Relaxed structures from a DFT study of ZnO (P63mc) with Zr on 2.08% of the Zn sites (8.8×10²⁰ cm⁻³); periodic array of neutral dopants, at the undoped r2SCAN lattice

They can include metastable forms, forms that only their symmetry keeps from distorting, and reference structures, such as a clean host or a free molecule. Many lattices were held, and may come from another functional.

A doped cell (48 O, 47 Zn and 1 Zr atoms), relaxed in r2SCAN on the undoped crystal's lattice:
96
Lattice="0 0 -10.4233 -9.7064 -5.604 0 -9.7064 5.604 0" pbc="T T T"
Zn -13.007 -3.65 -10.399
Zn -9.641 -3.65 -10.399
Zn -17.688 -0.921 -10.399
Zn -4.96 -0.921 -10.399
Zn -12.984 1.769 -10.399
Zn -9.665 1.769 -10.399
O -6.473 -3.737 -8.461
O -14.56 -0.934 -8.463
O -11.324 -0.931 -8.461
O -8.089 -0.934 -8.463
O -1.618 -0.934 -8.502
O -6.469 1.867 -8.461
O -9.719 -3.749 -8.444
O -4.835 -0.938 -8.444
O -12.937 1.886 -8.444
O -9.712 1.886 -8.444
O -3.223 1.855 -8.444
O -8.107 4.666 -8.444
Zn -8.079 -4.665 -7.811
Zn -12.942 -1.856 -7.823
Zn -9.706 -1.856 -7.823
Zn -6.481 -1.873 -7.823
Zn -14.57 0.928 -7.823
Zn -11.324 0.923 -7.811
Zn -8.079 0.928 -7.823
Zn -4.863 0.939 -7.811
Zn -6.461 3.731 -7.823
Zn -11.324 -4.609 -7.731
Zn -3.288 -1.899 -7.731
Zn -9.654 3.706 -7.731
O -12.941 -1.869 -5.854
O -9.708 -1.869 -5.854
O -6.469 -1.868 -5.854
O -14.559 0.936 -5.854
O -8.089 0.936 -5.854
O -6.473 3.736 -5.854
O -8.087 -4.669 -5.845
O -3.218 -1.858 -5.784
O -11.324 0.932 -5.845
O -4.855 0.935 -5.845
O -1.618 0.914 -5.784
O -9.724 3.746 -5.784
Zn -12.964 -3.721 -5.217
Zn -9.684 -3.721 -5.217
Zn -6.466 -3.733 -5.225
Zn -17.771 -0.922 -5.217
Zn -14.56 -0.934 -5.232
Zn -11.324 -0.94 -5.225
Zn -8.089 -0.934 -5.232
Zn -4.877 -0.922 -5.217
Zn -12.943 1.841 -5.217
Zn -9.705 1.841 -5.217
Zn -6.476 1.871 -5.225
Zn -1.618 -0.934 -5.11
O -14.56 -0.934 -3.257
O -8.089 -0.934 -3.257
O -12.959 -3.722 -3.234
O -9.69 -3.722 -3.234
O -6.472 -3.736 -3.248
O -17.775 -0.927 -3.234
O -11.324 -0.933 -3.248
O -4.874 -0.927 -3.234
O -12.946 1.846 -3.234
O -9.703 1.846 -3.234
O -6.47 1.868 -3.248
O -1.618 -0.934 -3.058
Zn -11.324 -4.591 -2.701
Zn -3.304 -1.907 -2.701
Zn -9.638 3.697 -2.701
Zn -8.077 -4.663 -2.617
Zn -16.155 -1.877 -2.629
Zn -6.493 -1.877 -2.629
Zn -12.945 -1.845 -2.629
Zn -9.703 -1.845 -2.629
Zn -14.578 0.919 -2.629
Zn -11.324 0.921 -2.617
Zn -8.07 0.919 -2.629
Zn -4.865 0.941 -2.617
O -8.12 -4.688 -0.632
O -11.324 -4.635 -0.625
O -6.489 -1.888 -0.649
O -3.265 -1.885 -0.625
O -12.933 -1.842 -0.649
O -9.715 -1.842 -0.649
O -14.586 0.928 -0.649
O -8.062 0.928 -0.649
O -4.822 0.916 -0.632
O -11.324 0.97 -0.632
O -9.676 3.719 -0.625
O -6.453 3.716 -0.649
Zr -1.618 -0.934 -0.071
Zn -6.489 -3.746 -0.007
Zn -14.56 -0.934 -0.01
Zn -11.324 -0.913 -0.007
Zn -8.089 -0.934 -0.01
Zn -6.453 1.858 -0.007
